Crystal record: Pt3Cd3Ge2 (Pmm2)

Pt3Cd3Ge2 was built from Pt3Cd3Sn2 (Pmm2; itself made from Ag3Sn by substitution) by replacing Sn by Ge.

How was it computed?
The geometry is from PBEsol (VASP, 500 eV cutoff) under symmetry constraints.

Computing times, on virtual CPUs of a shared server
Method | k-points | One run
PBEsol (VASP) | 8×6×6 | 5.8 min on 1 CPU
rSCAN (VASP) | 8×6×6 | 7.2 min on 2 CPUs
One run is the wall time to compute the 8-atom cell from scratch, at fixed geometry with those k-points, plus any analysis of its bands, orbitals and charges, which differs between methods.

The cell's proportions changed by 26% as it relaxed. A machine-learned potential finds that this structure, once disturbed, distorts and gains at least 52 meV per atom. The density of states is a broadened average over interpolated bands, and can be 20% or more from the value at the Fermi level itself. In a related crystal, the density of states at E_F still moved on a denser k-mesh.

Where are the atoms?
The crystal is orthorhombic (Pmm2). Its primitive cell in POSCAR format:
Pt3Cd3Ge2
1.0
3.9996 0 0
0 6.8167 0
0 0 5.2812
Cd Ge Pt
3 2 3
Direct
0 0.5 0.2511
0 0.2512 0.8354
0 0.7488 0.8354
0 0 0.3613
0.5 0.5 0.5895
0.5 0 0.6901
0.5 0.2078 0.2186
0.5 0.7922 0.2186

What does the calculation predict?
Property | PBEsol
Formation energy (eV/atom) | −0.101
Volume per atom (Å³) | 18.00
Density of states at E_F (states/eV per atom) | 0.30

It has no band gap in PBEsol. The machine-learned potential PET-OMat-S has no result, as it relaxes the parent to another structure.